Crystal record: BaAlAu2Zn (I-4m2)

BaAlAu2Zn was modelled from BaMgAu2Zn (I-4m2) by replacing Mg by Al.

Method
We optimised the atoms and lattice with plane-wave r2SCAN in our DFT code, keeping the symmetry. For comparison we relaxed it with the hybrid HSE06 (our DFT code).

Computing times, on virtual CPUs of a shared AMD EPYC server
Method | k-points | One run
r2SCAN (our DFT code) | 9×9×9 | 71 s on 1 CPU
r2SCAN+SOC (our DFT code) | 9×9×9 | 1.9 min on 1 CPU
HSE06 (our DFT code) | 7×7×7 | 46 s on 4 CPUs
HSE12s+SOC (our DFT code) | 7×7×7 | 2.7 min on 16 CPUs
One run is the wall time to compute the 5-atom cell from scratch, at fixed geometry with those k-points, plus any analysis of its bands, orbitals and charges, which differs between methods.

The plasma energy is the unscreened one, from the bands' slopes on the Fermi surface, which was sampled on a fine grid of its own, and not on the k-mesh. It is not the plasmon's energy, which is shifted by transitions between bands. Among metals that have been measured, Drude fits to optical data mostly come within 10% of such values for simple and noble metals. They are up to about 40% lower for transition metals and their compounds, and lower still for strongly correlated ones. The mean over directions is a root mean square, and can be far from the value in any one direction: here the values in the basal plane and along c differ by a factor of up to 1.7. Spin-orbit coupling can matter with Au: in tests on metals with 5d elements, it lowered the plasma energy by 5% typically and 17% at most. The resistivity is only the part that phonons cause in a perfect, ordered crystal, by the Boltzmann equation with harmonic phonons and no thermal expansion. In tests, half of 74 compounds measured 1.1 to 2 times r2SCAN's value, or 1.2 to 2.1 times PBEsol's, in part from their defects. A quarter measured more, carbides often several times as much, and a few about a third less than was computed. Spin-orbit coupling is left out, and can matter with Au: in tests with Ta, W, Re, Ir and Pt, leaving it out put the resistivity 4 to 36% low. The mean over directions is the inverse of the mean conductivity, and is near a polycrystal's value. HSE06 tends to make a metal's bands too wide and its moments too large, so a GGA is often nearer to measurement.

Structure
Tetragonal, I-4m2 (No. 119), with a = 4.467 Å, c = 11.555 Å
Al 2d (1/2, 0, 1/4)
Zn 2c (0, 1/2, 1/4)
Ba 2a (0, 0, 0)
Au 4e (0, 0, 0.3678)

Stability
At 0 K, r2SCAN finds no imaginary vibration in a supercell of 135 atoms.

Properties
Method | Formation energy (eV/atom) | Volume per atom (Å³) | Resistivity from phonons at 300 K (mean over directions), in μΩ cm | Drude plasma energy (mean over directions), in eV
r2SCAN | −0.599 | 23.05 | 33.6 | 4.99
HSE06 | −0.541 | 23.32 | n/a | n/a

It has no band gap in r2SCAN. It has none in HSE06 or HSE12s+SOC either. Local-orbital LDA in the program SIESTA disagrees on the volume per atom, giving 21.38 Å³. Local-orbital rev-vdW-DF2 in the program CP2K has no result, as it failed a test of convergence.